Relaxed structures: TaNb3Co8

Biaxial strain was applied to TaNb3Co8 in the (001) plane. Positive strain is tensile. The atoms and the rest of the lattice relaxed, so that the only stress is the imposed one.

TaNb3Co8 (P-4m2), relaxed in PBE (SIESTA):
{"group": "P-4m2", "cell": {"a": 4.766, "c": 6.735}, "sites": [["Co", "4j", 0, 0.2509, 0.3756], ["Co", "4k", 0.2505, 0.5, 0.1258], ["Nb", "1a", 0, 0, 0], ["Nb", "2g", 0, 0.5, 0.7514], ["Ta", "1c", 0.5, 0.5, 0.5]]}

TaNb3Co8 (P-4m2), -1% biaxial strain in the (001) plane, relaxed in LDA (VASP):
{"group": "P-4m2", "cell": {"a": 4.612, "c": 6.653}, "sites": [["Co", "4j", 0, 0.2508, 0.3755], ["Co", "4k", 0.2504, 0.5, 0.1257], ["Nb", "1a", 0, 0, 0], ["Nb", "2g", 0, 0.5, 0.7516], ["Ta", "1c", 0.5, 0.5, 0.5]]}

TaNb3Co8 (P-4m2), -1% biaxial strain in the (001) plane, relaxed in PBE (SIESTA):
{"group": "P-4m2", "cell": {"a": 4.718, "c": 6.799}, "sites": [["Co", "4j", 0, 0.2508, 0.3756], ["Co", "4k", 0.2504, 0.5, 0.1258], ["Nb", "1a", 0, 0, 0], ["Nb", "2g", 0, 0.5, 0.7512], ["Ta", "1c", 0.5, 0.5, 0.5]]}

TaNb3Co8 (P-4m2), -2% biaxial strain in the (001) plane, relaxed in LDA (VASP):
{"group": "P-4m2", "cell": {"a": 4.565, "c": 6.722}, "sites": [["Co", "4j", 0, 0.2507, 0.3754], ["Co", "4k", 0.2504, 0.5, 0.1257], ["Nb", "1a", 0, 0, 0], ["Nb", "2g", 0, 0.5, 0.7515], ["Ta", "1c", 0.5, 0.5, 0.5]]}

TaNb3Co8 (P-4m2), -2% biaxial strain in the (001) plane, relaxed in PBE (SIESTA):
{"group": "P-4m2", "cell": {"a": 4.67, "c": 6.867}, "sites": [["Co", "4j", 0, 0.2508, 0.3755], ["Co", "4k", 0.2505, 0.5, 0.1258], ["Nb", "1a", 0, 0, 0], ["Nb", "2g", 0, 0.5, 0.7511], ["Ta", "1c", 0.5, 0.5, 0.5]]}

TaNb3Co8 (P-4m2), -3% biaxial strain in the (001) plane, relaxed in LDA (VASP):
{"group": "P-4m2", "cell": {"a": 4.519, "c": 6.796}, "sites": [["Co", "4j", 0, 0.2507, 0.3754], ["Co", "4k", 0.2504, 0.5, 0.1256], ["Nb", "1a", 0, 0, 0], ["Nb", "2g", 0, 0.5, 0.7515], ["Ta", "1c", 0.5, 0.5, 0.5]]}

TaNb3Co8 (P-4m2), -3% biaxial strain in the (001) plane, relaxed in PBE (SIESTA):
{"group": "P-4m2", "cell": {"a": 4.623, "c": 6.94}, "sites": [["Co", "4j", 0, 0.2508, 0.3755], ["Co", "4k", 0.2504, 0.5, 0.1257], ["Nb", "1a", 0, 0, 0], ["Nb", "2g", 0, 0.5, 0.7509], ["Ta", "1c", 0.5, 0.5, 0.5]]}

TaNb3Co8 (P-4m2), -3% biaxial strain in the (001) plane, other dimensions held, relaxed in LDA (VASP):
{"group": "P-4m2", "cell": {"a": 4.519, "c": 6.587}, "sites": [["Co", "4j", 0, 0.2506, 0.3754], ["Co", "4k", 0.2503, 0.5, 0.1256], ["Nb", "1a", 0, 0, 0], ["Nb", "2g", 0, 0.5, 0.7517], ["Ta", "1c", 0.5, 0.5, 0.5]]}

TaNb3Co8 (P-4m2), -3% biaxial strain in the (001) plane, other dimensions held, relaxed in PBE (SIESTA):
{"group": "P-4m2", "cell": {"a": 4.623, "c": 6.735}, "sites": [["Co", "4j", 0, 0.2507, 0.3755], ["Co", "4k", 0.2504, 0.5, 0.1256], ["Nb", "1a", 0, 0, 0], ["Nb", "2g", 0, 0.5, 0.7514], ["Ta", "1c", 0.5, 0.5, 0.5]]}
